Orthorhombic KNaO from first principles

KNaO was modelled from KLiO (Cmce) by replacing Li by Na.

Structure relaxed by HSE06 in our DFT code. Also run on that structure: MS2 (VASP). Relaxed separately: r2SCAN (our DFT code) and the machine-learned potential MACE-MPA-0.

Computing times, on virtual CPUs of a shared AMD EPYC server
Method | k-points | One run
HSE06 (our DFT code) | 7×7×5 | 53 s on 8 CPUs
r2SCAN (our DFT code) | 7×7×5 | 72 s on 1 CPU
MS2 (VASP) | 7×7×5 | not given
Hartree-Fock (our DFT code) | 4×4×3 | 69 s on 2 CPUs
MACE-MPA-0 | n/a | under 1 s on 1 CPU
One run is the wall time to compute the 12-atom cell from scratch, at fixed geometry with those k-points, plus any analysis of its bands, orbitals and charges, which differs between methods. Semilocal runs correct the energies, forces and stresses of Hartree-Fock (our DFT code) for a coarse k-mesh, and a single run's time leaves them out.

The cell's proportions changed by 27% as it relaxed. A machine-learned potential finds that this structure, once disturbed, distorts and gains at least 24 meV per atom.

The crystal is orthorhombic, Cmce (No. 64), with a = 8.751 Å, b = 6.667 Å, c = 8.162 Å. Its sites are Na 8f (0, 0.107, 0.342); O 8f (0, 0.274, 0.105); K 8d (0.190, 0, 0). Na has 3 O at 2.23 to 2.29 Å.

Property | HSE06 | r2SCAN | MACE-MPA-0 | MS2
Band gap (eV) | 2.52 | 1.79 | n/a | 1.46
Formation energy (eV/atom) | −0.999 | −1.163 | −1.136 | n/a
Volume per atom (Å³) | 19.84 | 19.46 | 21.15 | n/a
Harmonic-mean electron mass (m_e) | n/a | 0.406 | n/a | 0.379
Highest TO phonon at Γ (cm⁻¹) | 411 | 414 | 361 | n/a

Hartree-Fock typically makes a semiconductor's gap 5.9 eV too wide. Hartree-Fock in our DFT code disagrees on the band gap, giving 9.55 eV. mBEEF in the program VASP has no result, as its relaxation didn't settle in 14 steps.

A sample of this composition has been made, with a cell that fits P4/nmm (Sabrowsky and Schröer, 1982).

At 0 K, HSE06 finds a vibration that is very soft or unstable.